Crystal record: Tb3Ni13B2 (P6/mmm)

The starting structure is Materials Project mp-541883.

VASP relaxed the atoms and the lattice in PBE, with PBE PAW potentials (B, Ni_pv, Tb_3), a 520 eV cutoff, Gaussian smearing of 0.1 eV and 6×6×3 k-points along the computed cell's own vectors. The spins are collinear and spin–orbit coupling is left out, so no moment has an orbital part. An atom's moment is the part within a sphere round it, so the atoms' moments needn't add up to the cell's. In a test, a search of spin orders like the one below ended with antiparallel spins for three in four known antiferromagnets, and with parallel ones for seven in eight ferromagnets.

Computing times, on virtual CPUs of a shared Intel Xeon server
Method | k-points | Work | Runs | Total CPU time
PBE (VASP) | 6×6×3 | 1 cell of 18 atoms, relaxed | 4 | 2.7 h
A total includes any relaxation, mostly from another method's geometry, and further runs for band edges, spin states, other properties or references, whose cells and meshes can differ.

The 4f electrons of Tb are frozen in the core, as in Tb³⁺, so no computed moment includes theirs. By Hund's rules the free ion has 9 μB, from spin and orbit together, and a crystal's field can lower that. The PBE formation energy is against the pure elements, each relaxed by the same method, and has no fitted corrections. In a test on known compounds, such values lay typically 0.05 eV per atom from measured enthalpies, and over 0.18 in one case of ten. It doesn't show whether the crystal is stable against other compounds.

The crystal is hexagonal, P6/mmm (No. 191), with a = 4.942 Å, c = 10.886 Å. These and the sites are of the conventional cell, and the computed one has 18 atoms.

Element | Site | Position | Spin moment in PBE, without the 4f electrons of Tb (μB)
B | 2c | 1/3, 2/3, 0 | 0.00
Ni | 3g | 0, 1/2, 1/2 | 0.33
Ni | 4h | 1/3, 2/3, 0.3191 | 0.16
Ni | 6i | 0, 1/2, 0.1333 | 0.01
Tb | 1a | 0, 0, 0 | −0.01
Tb | 2e | 0, 0, 0.3278 | −0.04

Property | Method and value
Net spin moment of the 18-atom cell, without the 4f electrons of Tb | PBE gives 1.50 μB
Formation energy | PBE gives −0.432 eV/atom
Volume | PBE gives 12.79 Å³ per atom

In PBE the state given has parallel spins, and no gap or one of under 0.1 eV. Its spins started with sizes of 1.5 μB on Ni. The crystal was first relaxed from a start with parallel spins, and two other patterns of signs were then tried at that geometry. The first state is the one given. The nearest other had no atom with a moment of 0.1 μB or more, with a net moment of 0.00 μB for this cell, and lay 2 meV per atom of Ni above it. So small a difference leaves the true order open. The relaxation kept the symmetry of the atoms and their starting spins. Any distortions of under 0.02 Å were then averaged out.

The measured lattice constant a is 4.954 Å (Crystallography Open Database entry 1510788, 1985), while PBE gives 4.942 Å. The measured lattice constant c is 10.887 Å (Crystallography Open Database entry 1510788, 1985), while PBE gives 10.886 Å.